Relaxed structures: Si

One point defect at a time was put into pure Si: Si vacancy (site 1 of 9); Si vacancy (site 3 of 9); He interstitial. The perfect cell has 36 atoms. Its lattice was held, and the atoms relaxed.

Si (P21/m), relaxed in HSE06:
{"group": "P2_1/m", "cell": {"a": 6.618, "b": 3.851, "c": 14.739, "beta": 98.47}, "sites": [["Si", "2e", 0.0109, 0.25, 0.2872], ["Si", "2e", 0.0424, 0.75, 0.8725], ["Si", "2e", 0.105, 0.75, 0.4978], ["Si", "2e", 0.1894, 0.75, 0.3471], ["Si", "2e", 0.2304, 0.25, 0.9218], ["Si", "2e", 0.2835, 0.25, 0.0834], ["Si", "2e", 0.2921, 0.75, 0.6461], ["Si", "2e", 0.463, 0.75, 0.1416], ["Si", "2e", 0.4809, 0.25, 0.6949]]}

A neutral Si vacancy (site 1 of 9) in Si (P21/m), 36-atom cell, relaxed in HSE06 (doubtful: the cell, or its vacuum, may be too small for this result):
35
Lattice="-6.6178 3.8511 0.0009 6.6178 3.8511 -0.0009 2.1697 -3.8511 -14.5782" pbc="T T T"
Si 0.336 0.953 -13.383
Si 6.954 0.972 -13.384
Si 3.772 2.888 -13.381
Si 3.522 -0.963 -13.214
Si 1.519 2.888 -12.749
Si 4.763 0.913 -12.546
Si -1.855 1.013 -12.545
Si 1.248 -0.963 -12.304
Si 1.595 2.888 -10.449
Si -1.495 0.887 -10.223
Si 5.122 1.038 -10.224
Si -0.013 -0.963 -9.993
Si -0.511 2.888 -9.441
Si 3.148 1.706 -9.154
Si 3.148 4.07 -9.154
Si 0.646 -0.963 -7.6
Si 1.904 1.019 -7.32
Si 0.406 2.888 -7.279
Si 1.904 4.758 -7.32
Si 6.14 2.888 -5.28
Si 2.697 0.983 -5.115
Si -0.515 2.888 -5.093
Si 2.697 4.793 -5.115
Si -2.788 2.888 -4.445
Si 3.878 2.888 -4.415
Si 0.513 0.943 -4.245
Si 0.513 4.834 -4.245
Si -2.82 2.888 -2.059
Si 3.757 2.888 -1.967
Si 0.453 0.941 -1.896
Si 0.453 4.836 -1.896
Si -1.773 0.977 -1.17
Si -5.001 2.888 -1.158
Si -1.773 4.8 -1.17
Si 1.507 2.888 -1.083

A neutral Si vacancy (site 1 of 9) in Si (P21/m), 36-atom cell, relaxed in PBEsol (doubtful: the cell, or its vacuum, may be too small for this result):
35
Lattice="-6.6021 3.8478 0.0036 6.6021 3.8478 -0.0036 2.1705 -3.8478 -14.556" pbc="T T T"
Si 0.341 0.947 -13.361
Si 6.944 0.977 -13.365
Si 3.78 2.886 -13.358
Si 3.505 -0.962 -13.194
Si 1.523 2.886 -12.748
Si 4.755 0.905 -12.527
Si -1.847 1.019 -12.523
Si 1.249 -0.962 -12.268
Si 1.585 2.886 -10.446
Si -1.483 0.883 -10.205
Si 5.119 1.041 -10.209
Si 0.007 -0.962 -9.976
Si -0.515 2.886 -9.423
Si 3.139 1.698 -9.148
Si 3.139 4.074 -9.148
Si 0.635 -0.962 -7.586
Si 1.901 1.015 -7.309
Si 0.41 2.886 -7.266
Si 1.901 4.757 -7.309
Si 6.127 2.886 -5.28
Si 2.696 0.986 -5.106
Si -0.509 2.886 -5.082
Si 2.696 4.785 -5.106
Si -2.779 2.886 -4.444
Si 3.877 2.886 -4.402
Si 0.514 0.938 -4.237
Si 0.514 4.834 -4.237
Si -2.808 2.886 -2.066
Si 3.747 2.886 -1.96
Si 0.454 0.936 -1.889
Si 0.454 4.835 -1.889
Si -1.77 0.978 -1.166
Si -4.98 2.886 -1.152
Si -1.77 4.793 -1.166
Si 1.501 2.886 -1.08

A neutral Si vacancy (site 1 of 9) in Si (P21/m), 36-atom cell, relaxed in r2SCAN (doubtful: the cell, or its vacuum, may be too small for this result):
35
Lattice="-6.6193 3.8547 0.0066 6.6193 3.8547 -0.0066 2.1827 -3.8547 -14.6019" pbc="T T T"
Si 0.354 0.953 -13.404
Si 6.973 0.974 -13.411
Si 3.786 2.891 -13.406
Si 3.543 -0.964 -13.24
Si 1.534 2.891 -12.768
Si 4.78 0.915 -12.572
Si -1.839 1.013 -12.565
Si 1.271 -0.964 -12.328
Si 1.604 2.891 -10.467
Si -1.489 0.889 -10.238
Si 5.131 1.038 -10.245
Si -0.005 -0.964 -10.004
Si -0.504 2.891 -9.457
Si 3.157 1.705 -9.17
Si 3.157 4.077 -9.17
Si 0.649 -0.964 -7.613
Si 1.911 1.018 -7.333
Si 0.408 2.891 -7.29
Si 1.911 4.764 -7.333
Si 6.137 2.891 -5.286
Si 2.699 0.983 -5.123
Si -0.515 2.891 -5.1
Si 2.699 4.799 -5.123
Si -2.787 2.891 -4.447
Si 3.875 2.891 -4.423
Si 0.513 0.943 -4.25
Si 0.513 4.839 -4.25
Si -2.82 2.891 -2.058
Si 3.76 2.891 -1.972
Si 0.455 0.942 -1.9
Si 0.455 4.84 -1.9
Si -1.771 0.978 -1.169
Si -5.002 2.891 -1.156
Si -1.771 4.804 -1.169
Si 1.51 2.891 -1.088

A neutral Si vacancy (site 1 of 9) in Si (P21/m), 36-atom cell, relaxed in r2SCAN+rVV10 (doubtful: the cell, or its vacuum, may be too small for this result):
35
Lattice="-6.6099 3.8445 0.0069 6.6099 3.8445 -0.0069 2.1803 -3.8445 -14.5673" pbc="T T T"
Si 0.355 0.949 -13.371
Si 6.965 0.974 -13.377
Si 3.784 2.883 -13.374
Si 3.535 -0.961 -13.207
Si 1.534 2.883 -12.742
Si 4.774 0.911 -12.542
Si -1.835 1.012 -12.535
Si 1.272 -0.961 -12.288
Si 1.603 2.883 -10.445
Si -1.483 0.886 -10.214
Si 5.127 1.036 -10.22
Si 0.003 -0.961 -9.981
Si -0.504 2.883 -9.434
Si 3.155 1.697 -9.149
Si 3.155 4.07 -9.149
Si 0.643 -0.961 -7.596
Si 1.91 1.013 -7.316
Si 0.406 2.883 -7.272
Si 1.91 4.754 -7.316
Si 6.123 2.883 -5.281
Si 2.694 0.981 -5.11
Si -0.517 2.883 -5.089
Si 2.694 4.786 -5.11
Si -2.784 2.883 -4.438
Si 3.869 2.883 -4.411
Si 0.51 0.939 -4.24
Si 0.51 4.828 -4.24
Si -2.815 2.883 -2.056
Si 3.753 2.883 -1.965
Si 0.453 0.938 -1.895
Si 0.453 4.828 -1.895
Si -1.769 0.976 -1.165
Si -4.992 2.883 -1.153
Si -1.769 4.791 -1.165
Si 1.506 2.883 -1.084

A neutral Si vacancy (site 3 of 9) in Si (P21/m), 36-atom cell, relaxed in HSE06 (doubtful: the cell, or its vacuum, may be too small for this result):
35
Lattice="-6.6178 3.8511 0.0009 6.6178 3.8511 -0.0009 2.1697 -3.8511 -14.5782" pbc="T T T"
Si 0.576 0.864 -13.484
Si 7.194 1.061 -13.485
Si 3.693 2.888 -13.528
Si 2.04 -0.963 -13.103
Si 1.522 2.888 -12.731
Si -1.354 0.252 -12.33
Si 5.264 1.674 -12.33
Si 1.86 -0.963 -10.592
Si 1.685 2.888 -10.411
Si -1.576 0.892 -10.078
Si 5.042 1.034 -10.079
Si -3.866 0.957 -9.537
Si 2.751 0.968 -9.537
Si -0.48 2.888 -9.49
Si -0.306 -0.963 -9.425
Si 1.816 0.975 -7.326
Si 0.39 2.888 -7.307
Si 1.816 4.801 -7.326
Si 0.446 -0.963 -7.208
Si 2.666 0.984 -5.138
Si -0.553 2.888 -5.125
Si 2.666 4.792 -5.138
Si 6.06 2.888 -4.997
Si -2.822 2.888 -4.466
Si 3.751 2.888 -4.304
Si 0.499 0.994 -4.199
Si 0.499 4.782 -4.199
Si -2.869 2.888 -2.084
Si 0.378 0.983 -1.868
Si 3.538 2.888 -1.856
Si 0.378 4.794 -1.868
Si -5.074 2.888 -1.262
Si -1.869 0.937 -1.218
Si -1.869 4.84 -1.218
Si 1.295 2.888 -0.802

A neutral Si vacancy (site 3 of 9) in Si (P21/m), 36-atom cell, relaxed in PBEsol (doubtful: the cell, or its vacuum, may be too small for this result):
35
Lattice="-6.6021 3.8478 0.0036 6.6021 3.8478 -0.0036 2.1705 -3.8478 -14.556" pbc="T T T"
Si 0.581 0.855 -13.462
Si 7.183 1.069 -13.465
Si 3.681 2.886 -13.524
Si 2.06 -0.962 -13.079
Si 1.511 2.886 -12.719
Si -1.359 0.262 -12.314
Si 5.243 1.662 -12.317
Si 1.853 -0.962 -10.588
Si 1.686 2.886 -10.4
Si -1.571 0.89 -10.059
Si 5.032 1.034 -10.063
Si -3.859 0.96 -9.523
Si 2.743 0.964 -9.527
Si -0.479 2.886 -9.481
Si -0.298 -0.962 -9.409
Si 1.813 0.975 -7.318
Si 0.388 2.886 -7.298
Si 1.813 4.797 -7.318
Si 0.444 -0.962 -7.184
Si 2.67 0.988 -5.134
Si -0.549 2.886 -5.119
Si 2.67 4.783 -5.134
Si 6.055 2.886 -4.972
Si -2.814 2.886 -4.463
Si 3.75 2.886 -4.288
Si 0.509 1 -4.187
Si 0.509 4.771 -4.187
Si -2.853 2.886 -2.088
Si 0.382 0.991 -1.856
Si 3.518 2.886 -1.851
Si 0.382 4.781 -1.856
Si -5.058 2.886 -1.276
Si -1.867 0.934 -1.217
Si -1.867 4.838 -1.217
Si 1.299 2.886 -0.772

A neutral Si vacancy (site 3 of 9) in Si (P21/m), 36-atom cell, relaxed in r2SCAN (doubtful: the cell, or its vacuum, may be too small for this result):
35
Lattice="-6.6193 3.8547 0.0066 6.6193 3.8547 -0.0066 2.1827 -3.8547 -14.6019" pbc="T T T"
Si 3.694 2.891 -13.557
Si 0.581 0.865 -13.502
Si 7.2 1.063 -13.509
Si 2.047 -0.964 -13.108
Si 1.525 2.891 -12.751
Si -1.359 0.258 -12.358
Si 5.26 1.669 -12.364
Si 1.87 -0.964 -10.597
Si 1.694 2.891 -10.43
Si -1.567 0.892 -10.099
Si 5.052 1.036 -10.105
Si 2.763 0.972 -9.551
Si -3.856 0.955 -9.544
Si -0.473 2.891 -9.509
Si -0.304 -0.964 -9.435
Si 1.826 0.978 -7.337
Si 0.391 2.891 -7.319
Si 1.826 4.804 -7.337
Si 0.454 -0.964 -7.221
Si 2.672 0.986 -5.144
Si -0.551 2.891 -5.132
Si 2.672 4.796 -5.144
Si 6.07 2.891 -5.011
Si -2.82 2.891 -4.467
Si 3.762 2.891 -4.317
Si 0.503 0.997 -4.202
Si 0.503 4.785 -4.202
Si -2.867 2.891 -2.082
Si 0.385 0.988 -1.871
Si 3.554 2.891 -1.867
Si 0.385 4.794 -1.871
Si -5.074 2.891 -1.262
Si -1.862 0.94 -1.217
Si -1.862 4.842 -1.217
Si 1.313 2.891 -0.809

A neutral Si vacancy (site 3 of 9) in Si (P21/m), 36-atom cell, relaxed in r2SCAN+rVV10 (doubtful: the cell, or its vacuum, may be too small for this result):
35
Lattice="-6.6099 3.8445 0.0069 6.6099 3.8445 -0.0069 2.1803 -3.8445 -14.5673" pbc="T T T"
Si 0.579 0.858 -13.469
Si 7.189 1.064 -13.476
Si 3.683 2.883 -13.53
Si 2.055 -0.961 -13.074
Si 1.516 2.883 -12.724
Si -1.367 0.265 -12.334
Si 5.243 1.657 -12.341
Si 1.873 -0.961 -10.576
Si 1.691 2.883 -10.408
Si -1.565 0.888 -10.075
Si 5.045 1.034 -10.082
Si -3.848 0.952 -9.521
Si 2.762 0.97 -9.528
Si -0.475 2.883 -9.49
Si -0.298 -0.961 -9.416
Si 1.826 0.976 -7.32
Si 0.388 2.883 -7.304
Si 1.826 4.791 -7.32
Si 0.451 -0.961 -7.202
Si 2.671 0.985 -5.133
Si -0.552 2.883 -5.123
Si 2.671 4.781 -5.133
Si 6.061 2.883 -4.995
Si -2.815 2.883 -4.459
Si 3.758 2.883 -4.301
Si 0.506 0.997 -4.191
Si 0.506 4.77 -4.191
Si -2.86 2.883 -2.081
Si 0.387 0.988 -1.863
Si 3.546 2.883 -1.856
Si 0.387 4.778 -1.863
Si -5.065 2.883 -1.265
Si -1.859 0.938 -1.214
Si -1.859 4.829 -1.214
Si 1.315 2.883 -0.791

A neutral He interstitial in Si (P21/m), 36-atom cell, relaxed in HSE06:
37
Lattice="-6.6178 3.8511 0.0009 6.6178 3.8511 -0.0009 2.1697 -3.8511 -14.5782" pbc="T T T"
Si 3.867 -0.963 -13.363
Si 0.476 0.964 -13.436
Si 7.094 0.961 -13.437
Si 3.867 2.888 -13.361
Si 1.615 -0.963 -12.724
Si 1.615 2.888 -12.714
Si -1.69 0.963 -12.512
Si 4.928 0.963 -12.513
Si 1.627 -0.963 -10.4
Si 1.623 2.888 -10.386
Si -1.672 0.962 -10.128
Si 4.946 0.963 -10.128
Si -3.948 0.968 -9.515
Si 2.67 0.957 -9.516
Si -0.516 -0.963 -9.428
Si -0.528 2.888 -9.418
He 3.964 2.888 -7.453
Si 0.383 -0.963 -7.257
Si 1.779 0.951 -7.319
Si 0.389 2.888 -7.255
Si 1.779 4.825 -7.319
Si 2.697 0.96 -5.154
Si 2.697 4.816 -5.154
Si -0.5 2.888 -5.059
Si 6.115 2.888 -5.058
Si -2.773 2.888 -4.443
Si 3.841 2.888 -4.441
Si 0.548 0.962 -4.184
Si 0.548 4.815 -4.184
Si -2.756 2.888 -2.059
Si 3.86 2.888 -2.06
Si 0.557 0.962 -1.856
Si 0.557 4.814 -1.856
Si -1.695 0.962 -1.211
Si -1.695 4.814 -1.211
Si -4.923 2.888 -1.136
Si 1.694 2.888 -1.138

A neutral He interstitial in Si (P21/m), 36-atom cell, relaxed in PBEsol:
37
Lattice="-6.6021 3.8478 0.0036 6.6021 3.8478 -0.0036 2.1705 -3.8478 -14.556" pbc="T T T"
Si 0.475 0.964 -13.417
Si 7.078 0.96 -13.421
Si 3.868 -0.962 -13.341
Si 3.867 2.886 -13.339
Si 1.615 -0.962 -12.714
Si 1.615 2.886 -12.704
Si -1.683 0.962 -12.483
Si 4.92 0.962 -12.487
Si 1.627 -0.962 -10.391
Si 1.623 2.886 -10.376
Si -1.662 0.962 -10.106
Si 4.94 0.962 -10.11
Si -3.935 0.968 -9.502
Si 2.667 0.956 -9.506
Si -0.511 -0.962 -9.411
Si -0.523 2.886 -9.399
He 3.955 2.886 -7.443
Si 1.778 0.949 -7.312
Si 1.778 4.822 -7.312
Si 0.383 -0.962 -7.241
Si 0.392 2.886 -7.24
Si 2.694 0.959 -5.151
Si 2.694 4.813 -5.151
Si -0.495 2.886 -5.047
Si 6.102 2.886 -5.048
Si -2.766 2.886 -4.439
Si 3.831 2.886 -4.439
Si 0.55 0.961 -4.171
Si 0.55 4.811 -4.171
Si -2.747 2.886 -2.062
Si 3.853 2.886 -2.066
Si 0.558 0.961 -1.845
Si 0.558 4.81 -1.845
Si -1.695 0.961 -1.212
Si -1.695 4.81 -1.212
Si -4.905 2.886 -1.13
Si 1.695 2.886 -1.135

A neutral He interstitial in Si (P21/m), 36-atom cell, relaxed in r2SCAN:
37
Lattice="-6.6193 3.8547 0.0066 6.6193 3.8547 -0.0066 2.1827 -3.8547 -14.6019" pbc="T T T"
Si 0.489 0.965 -13.456
Si 7.108 0.962 -13.463
Si 3.88 -0.964 -13.388
Si 3.879 2.891 -13.385
Si 1.627 -0.964 -12.744
Si 1.627 2.891 -12.734
Si -1.679 0.964 -12.531
Si 4.941 0.963 -12.537
Si 1.637 -0.964 -10.419
Si 1.634 2.891 -10.404
Si -1.663 0.963 -10.143
Si 4.956 0.964 -10.15
Si -3.939 0.97 -9.525
Si 2.68 0.958 -9.532
Si -0.508 -0.964 -9.445
Si -0.52 2.891 -9.433
He 3.967 2.891 -7.472
Si 0.386 -0.964 -7.269
Si 1.788 0.951 -7.331
Si 0.394 2.891 -7.267
Si 1.788 4.831 -7.331
Si 2.703 0.961 -5.162
Si 2.703 4.821 -5.162
Si -0.497 2.891 -5.067
Si 6.119 2.891 -5.071
Si -2.77 2.891 -4.445
Si 3.845 2.891 -4.448
Si 0.551 0.963 -4.189
Si 0.551 4.819 -4.189
Si -2.755 2.891 -2.058
Si 3.862 2.891 -2.065
Si 0.558 0.963 -1.86
Si 0.558 4.819 -1.86
Si -1.694 0.963 -1.211
Si -1.694 4.819 -1.211
Si -4.924 2.891 -1.133
Si 1.695 2.891 -1.141

A neutral He interstitial in Si (P21/m), 36-atom cell, relaxed in r2SCAN+rVV10:
37
Lattice="-6.6099 3.8445 0.0069 6.6099 3.8445 -0.0069 2.1803 -3.8445 -14.5673" pbc="T T T"
Si 3.876 -0.961 -13.355
Si 0.487 0.963 -13.425
Si 7.097 0.959 -13.432
Si 3.875 2.883 -13.352
Si 1.625 -0.961 -12.718
Si 1.626 2.883 -12.707
Si -1.676 0.961 -12.497
Si 4.934 0.961 -12.504
Si 1.634 -0.961 -10.397
Si 1.631 2.883 -10.381
Si -1.661 0.961 -10.116
Si 4.949 0.961 -10.123
Si -3.932 0.968 -9.503
Si 2.678 0.955 -9.51
Si -0.508 -0.961 -9.422
Si -0.519 2.883 -9.409
He 3.96 2.883 -7.456
Si 0.383 -0.961 -7.25
Si 1.787 0.947 -7.314
Si 1.787 4.819 -7.314
Si 0.393 2.883 -7.248
Si 2.701 0.958 -5.152
Si 2.701 4.809 -5.152
Si -0.496 2.883 -5.054
Si 6.109 2.883 -5.059
Si -2.765 2.883 -4.436
Si 3.84 2.883 -4.441
Si 0.552 0.96 -4.177
Si 0.552 4.807 -4.177
Si -2.751 2.883 -2.055
Si 3.856 2.883 -2.063
Si 0.557 0.96 -1.852
Si 0.557 4.806 -1.852
Si -1.693 0.96 -1.209
Si -1.693 4.807 -1.209
Si -4.914 2.883 -1.129
Si 1.694 2.883 -1.138
